Relaxed structures: Bi2InSbTe6

One point defect at a time was put into a sheet of Bi2InSbTe6: Te vacancy (next to 2 Bi and 1 In); Te vacancy (next to 4 Bi, 1 In and 1 Sb). The perfect cell has 20 atoms. Its lattice was held, and the atoms relaxed.

A sheet of Bi2InSbTe6, relaxed in r2SCAN (VASP):
20
Lattice="-4.3467 7.5376 0 -4.3467 -7.5376 0 0 0 20.4742" pbc="T T F"
Te -6.52 1.177 6.518
Te -2.173 1.177 6.518
Te -4.347 -2.41 6.578
Te -4.347 5.128 6.578
Sb -6.52 -1.216 8.215
Sb -2.173 -1.216 8.215
Bi -4.347 -5.04 8.276
Bi -4.347 2.498 8.276
Te -4.347 -7.468 10.309
Te -4.347 0.069 10.309
Te -6.52 3.705 10.264
Te -2.173 3.705 10.264
In -6.52 1.25 12.229
In -2.173 1.25 12.229
Bi -4.347 -2.529 12.333
Bi -4.347 5.009 12.333
Te -4.347 -5.13 13.823
Te -4.347 2.407 13.823
Te -6.52 -1.184 13.944
Te -2.173 -1.184 13.944

A neutral Te vacancy (next to 2 Bi and 1 In) in a sheet of Bi2InSbTe6, 20-atom cell, relaxed in r2SCAN (VASP):
19
Lattice="-4.3467 7.5376 0 -4.3467 -7.5376 0 0 0 20.4742" pbc="T T F"
Te -6.52 1.311 6.427
Te -2.173 1.244 6.542
Te -4.338 -2.345 6.599
Te -4.356 5.193 6.599
Sb -6.52 -1.035 8.059
Bi -4.423 -4.981 8.267
Bi -4.27 2.557 8.267
Sb -2.173 -1.238 8.351
Te -2.173 -3.741 10.209
Te -6.52 -3.593 10.189
Te -4.375 -7.461 10.373
Te -4.319 0.076 10.373
In -2.173 1.624 11.858
Bi -4.008 -2.639 12.444
Bi -4.685 4.898 12.444
In -6.52 0.803 12.471
Te -4.347 -5.272 13.757
Te -4.346 2.266 13.757
Te -6.52 -1.555 14.022

A neutral Te vacancy (next to 2 Bi and 1 In) in a sheet of Bi2InSbTe6, 20-atom cell, relaxed in PBE (GPAW):
19
Lattice="-4.3664 7.5539 0 -4.3664 -7.5539 0 0 0 20.4742" pbc="T T F"
Te -6.55 1.317 6.421
Te -2.183 1.222 6.521
Te -4.355 -2.34 6.6
Te -4.377 5.214 6.6
Sb -6.55 -1.037 8.088
Bi -4.443 -4.992 8.246
Bi -4.29 2.562 8.246
Sb -2.183 -1.246 8.364
Te -2.183 -3.77 10.198
Te -6.55 -3.589 10.199
Te -4.385 -7.486 10.371
Te -4.348 0.068 10.371
In -2.183 1.611 11.874
Bi -4.067 -2.641 12.41
Bi -4.666 4.913 12.41
In -6.55 0.828 12.497
Te -4.375 -5.27 13.779
Te -4.358 2.284 13.779
Te -6.55 -1.565 14.034

A neutral Te vacancy (next to 4 Bi, 1 In and 1 Sb) in a sheet of Bi2InSbTe6, 20-atom cell, relaxed in r2SCAN (VASP):
19
Lattice="-4.3467 7.5376 0 -4.3467 -7.5376 0 0 0 20.4742" pbc="T T F"
Te -6.52 1.258 6.532
Te -4.277 -2.367 6.591
Te -4.416 5.171 6.591
Te -2.173 1.332 6.814
Sb -6.52 -1.178 8.246
Sb -2.173 -1.142 8.206
Bi -4.093 -4.84 8.382
Bi -4.601 2.698 8.382
Te -2.173 3.748 10.22
Te -8.608 0.125 10.315
Te -4.432 0.125 10.315
Bi -4.273 -2.624 12.177
In -2.173 1.207 12.195
Bi -4.421 4.914 12.177
In -6.52 0.964 12.321
Te -4.287 -5.17 13.762
Te -6.52 -1.513 13.848
Te -4.406 2.367 13.762
Te -2.173 -1.255 13.885

A neutral Te vacancy (next to 4 Bi, 1 In and 1 Sb) in a sheet of Bi2InSbTe6, 20-atom cell, relaxed in PBE (GPAW):
19
Lattice="-4.3664 7.5539 0 -4.3664 -7.5539 0 0 0 20.4742" pbc="T T F"
Te -6.55 1.275 6.485
Te -4.33 -2.32 6.577
Te -4.403 5.234 6.577
Te -2.183 1.293 6.812
Bi -4.223 -4.874 8.281
Sb -2.183 -1.256 8.297
Sb -6.55 -1.16 8.27
Bi -4.509 2.68 8.281
Te -6.55 -3.746 10.187
Te -4.311 -7.42 10.304
Te -4.422 0.134 10.304
Bi -4.288 -2.609 12.176
In -2.183 1.18 12.249
Bi -4.445 4.945 12.176
In -6.55 0.971 12.377
Te -4.331 -5.156 13.787
Te -4.402 2.398 13.787
Te -6.55 -1.557 13.861
Te -2.183 -1.292 13.934
